Relaxed structures: Sr2SnF8

In Sr2SnF8, one Sn atom in 4 was replaced by Ge, Nb or Sb. All runs used one cell of 44 atoms, in which the atoms and the lattice relaxed.

Ge substituting for Sn in Sr2SnF8 (C2/m), 1 in 4, relaxed in HSE06:
{"group": "C2/m", "cell": {"a": 9.473, "b": 15.334, "c": 10.125, "beta": 109.15}, "sites": [["F", "4i", 0.0965, 0, 0.412], ["F", "4i", 0.0975, 0.5, 0.4101], ["F", "4i", 0.1131, 0, 0.8912], ["F", "4i", 0.1175, 0.5, 0.8762], ["F", "8j", 0.0965, 0.2518, 0.9092], ["F", "8j", 0.1171, 0.083, 0.1138], ["F", "8j", 0.1226, 0.2505, 0.3804], ["F", "8j", 0.1269, 0.1616, 0.628], ["F", "8j", 0.1282, 0.3391, 0.6279], ["F", "8j", 0.1311, 0.4112, 0.1252], ["Ge", "2a", 0, 0, 0], ["Sn", "2b", 0, 0.5, 0], ["Sn", "4h", 0, 0.2503, 0.5], ["Sr", "4i", 0.1769, 0, 0.6638], ["Sr", "4i", 0.1804, 0.5, 0.66], ["Sr", "8j", 0.1769, 0.2474, 0.158]]}

Ge substituting for Sn in Sr2SnF8 (C2/m), 1 in 4, relaxed in PBEsol:
{"group": "C2/m", "cell": {"a": 9.393, "b": 15.248, "c": 10.072, "beta": 109.37}, "sites": [["F", "4i", 0.0958, 0, 0.4122], ["F", "4i", 0.0967, 0.5, 0.41], ["F", "4i", 0.1156, 0, 0.8911], ["F", "4i", 0.1196, 0.5, 0.8759], ["F", "8j", 0.0958, 0.2519, 0.9091], ["F", "8j", 0.1187, 0.084, 0.1164], ["F", "8j", 0.1253, 0.2507, 0.3805], ["F", "8j", 0.1281, 0.1609, 0.631], ["F", "8j", 0.1296, 0.34, 0.6307], ["F", "8j", 0.1328, 0.4102, 0.1277], ["Ge", "2a", 0, 0, 0], ["Sn", "2b", 0, 0.5, 0], ["Sn", "4h", 0, 0.2504, 0.5], ["Sr", "4i", 0.178, 0, 0.6638], ["Sr", "4i", 0.1816, 0.5, 0.66], ["Sr", "8j", 0.178, 0.2474, 0.158]]}

Ge substituting for Sn in Sr2SnF8 (C2/m), 1 in 4, relaxed in r2SCAN:
{"group": "C2/m", "cell": {"a": 9.43, "b": 15.23, "c": 10.082, "beta": 109.32}, "sites": [["F", "4i", 0.0956, 0, 0.4113], ["F", "4i", 0.0963, 0.5, 0.4089], ["F", "4i", 0.1152, 0, 0.8922], ["F", "4i", 0.1201, 0.5, 0.8776], ["F", "8j", 0.0955, 0.252, 0.908], ["F", "8j", 0.1174, 0.0836, 0.1154], ["F", "8j", 0.1253, 0.2506, 0.3818], ["F", "8j", 0.1272, 0.1612, 0.6303], ["F", "8j", 0.1284, 0.3397, 0.6298], ["F", "8j", 0.1316, 0.4105, 0.1268], ["Ge", "2a", 0, 0, 0], ["Sn", "2b", 0, 0.5, 0], ["Sn", "4h", 0, 0.2503, 0.5], ["Sr", "4i", 0.1783, 0, 0.665], ["Sr", "4i", 0.1821, 0.5, 0.661], ["Sr", "8j", 0.1783, 0.2472, 0.1589]]}

Nb substituting for Sn in Sr2SnF8 (C2/m), 1 in 4, spin-polarized, relaxed in HSE06:
{"group": "C2/m", "cell": {"a": 9.502, "b": 15.415, "c": 10.211, "beta": 109.2}, "sites": [["F", "4i", 0.0951, 0, 0.4099], ["F", "4i", 0.0969, 0.5, 0.4112], ["F", "4i", 0.1186, 0, 0.8818], ["F", "4i", 0.1209, 0.5, 0.8803], ["F", "8j", 0.0966, 0.2495, 0.911], ["F", "8j", 0.1212, 0.2496, 0.3802], ["F", "8j", 0.127, 0.3384, 0.6261], ["F", "8j", 0.1276, 0.1611, 0.6263], ["F", "8j", 0.1288, 0.4117, 0.126], ["F", "8j", 0.1303, 0.0885, 0.1309], ["Nb", "2a", 0, 0, 0], ["Sn", "2b", 0, 0.5, 0], ["Sn", "4h", 0, 0.2497, 0.5], ["Sr", "4i", 0.1789, 0.5, 0.6603], ["Sr", "4i", 0.1794, 0, 0.6576], ["Sr", "8j", 0.1782, 0.249, 0.1594]]}

Nb substituting for Sn in Sr2SnF8 (C2/m), 1 in 4, spin-polarized, relaxed in PBEsol:
{"group": "C2/m", "cell": {"a": 9.42, "b": 15.324, "c": 10.153, "beta": 109.44}, "sites": [["F", "4i", 0.0943, 0, 0.4097], ["F", "4i", 0.0961, 0.5, 0.4112], ["F", "4i", 0.1205, 0, 0.8821], ["F", "4i", 0.1233, 0.5, 0.8802], ["F", "8j", 0.0959, 0.2496, 0.9108], ["F", "8j", 0.1239, 0.2493, 0.3803], ["F", "8j", 0.1281, 0.3393, 0.629], ["F", "8j", 0.1291, 0.1603, 0.6293], ["F", "8j", 0.1306, 0.4109, 0.1287], ["F", "8j", 0.1316, 0.0889, 0.1329], ["Nb", "2a", 0, 0, 0], ["Sn", "2b", 0, 0.5, 0], ["Sn", "4h", 0, 0.2497, 0.5], ["Sr", "4i", 0.1802, 0.5, 0.6603], ["Sr", "4i", 0.1806, 0, 0.6578], ["Sr", "8j", 0.1792, 0.2489, 0.1593]]}

Nb substituting for Sn in Sr2SnF8 (C2/m), 1 in 4, spin-polarized, relaxed in r2SCAN:
{"group": "C2/m", "cell": {"a": 9.457, "b": 15.317, "c": 10.17, "beta": 109.35}, "sites": [["F", "4i", 0.0941, 0, 0.409], ["F", "4i", 0.0957, 0.5, 0.4101], ["F", "4i", 0.1214, 0, 0.8828], ["F", "4i", 0.1238, 0.5, 0.8818], ["F", "8j", 0.0955, 0.2494, 0.91], ["F", "8j", 0.124, 0.2493, 0.3817], ["F", "8j", 0.127, 0.3389, 0.6281], ["F", "8j", 0.128, 0.1607, 0.6284], ["F", "8j", 0.1292, 0.4112, 0.1279], ["F", "8j", 0.1312, 0.0889, 0.1336], ["Nb", "2a", 0, 0, 0], ["Sn", "2b", 0, 0.5, 0], ["Sn", "4h", 0, 0.2497, 0.5], ["Sr", "4i", 0.1803, 0.5, 0.6609], ["Sr", "4i", 0.1808, 0, 0.6587], ["Sr", "8j", 0.1798, 0.2491, 0.1605]]}

Sb substituting for Sn in Sr2SnF8 (C2/m), 1 in 4, spin-polarized, relaxed in HSE06:
{"group": "C2/m", "cell": {"a": 9.501, "b": 15.47, "c": 10.232, "beta": 109.02}, "sites": [["F", "4i", 0.0965, 0, 0.4104], ["F", "4i", 0.0965, 0.5, 0.4113], ["F", "4i", 0.1227, 0.5, 0.8814], ["F", "4i", 0.1243, 0, 0.8768], ["F", "8j", 0.0968, 0.2496, 0.9116], ["F", "8j", 0.121, 0.2497, 0.3799], ["F", "8j", 0.126, 0.4117, 0.1266], ["F", "8j", 0.1267, 0.3382, 0.6255], ["F", "8j", 0.1274, 0.1614, 0.6255], ["F", "8j", 0.1309, 0.0902, 0.1324], ["Sb", "2a", 0, 0, 0], ["Sn", "2b", 0, 0.5, 0], ["Sn", "4h", 0, 0.2498, 0.5], ["Sr", "4i", 0.1773, 0.5, 0.659], ["Sr", "4i", 0.1786, 0, 0.6568], ["Sr", "8j", 0.1784, 0.2511, 0.1596]]}

Sb substituting for Sn in Sr2SnF8 (C2/m), 1 in 4, spin-polarized, relaxed in PBEsol:
{"group": "C2/m", "cell": {"a": 9.415, "b": 15.388, "c": 10.178, "beta": 109.27}, "sites": [["F", "4i", 0.0957, 0, 0.4103], ["F", "4i", 0.0957, 0.5, 0.4113], ["F", "4i", 0.1257, 0.5, 0.8816], ["F", "4i", 0.1273, 0, 0.8769], ["F", "8j", 0.096, 0.2497, 0.9116], ["F", "8j", 0.1238, 0.2496, 0.38], ["F", "8j", 0.1272, 0.4109, 0.1297], ["F", "8j", 0.128, 0.3391, 0.6285], ["F", "8j", 0.1288, 0.1605, 0.6284], ["F", "8j", 0.1321, 0.0911, 0.1355], ["Sb", "2a", 0, 0, 0], ["Sn", "2b", 0, 0.5, 0], ["Sn", "4h", 0, 0.2498, 0.5], ["Sr", "4i", 0.1784, 0.5, 0.659], ["Sr", "4i", 0.1798, 0, 0.6569], ["Sr", "8j", 0.1796, 0.2512, 0.1596]]}

Sb substituting for Sn in Sr2SnF8 (C2/m), 1 in 4, spin-polarized, relaxed in r2SCAN:
{"group": "C2/m", "cell": {"a": 9.452, "b": 15.371, "c": 10.19, "beta": 109.22}, "sites": [["F", "4i", 0.0953, 0, 0.4093], ["F", "4i", 0.0953, 0.5, 0.4103], ["F", "4i", 0.1256, 0.5, 0.8829], ["F", "4i", 0.1274, 0, 0.8783], ["F", "8j", 0.0956, 0.2496, 0.9106], ["F", "8j", 0.1239, 0.2496, 0.3814], ["F", "8j", 0.1262, 0.4112, 0.1289], ["F", "8j", 0.127, 0.3387, 0.6277], ["F", "8j", 0.1277, 0.1608, 0.6276], ["F", "8j", 0.1312, 0.0907, 0.135], ["Sb", "2a", 0, 0, 0], ["Sn", "2b", 0, 0.5, 0], ["Sn", "4h", 0, 0.2498, 0.5], ["Sr", "4i", 0.1788, 0.5, 0.6599], ["Sr", "4i", 0.1802, 0, 0.6579], ["Sr", "8j", 0.1801, 0.2512, 0.1607]]}
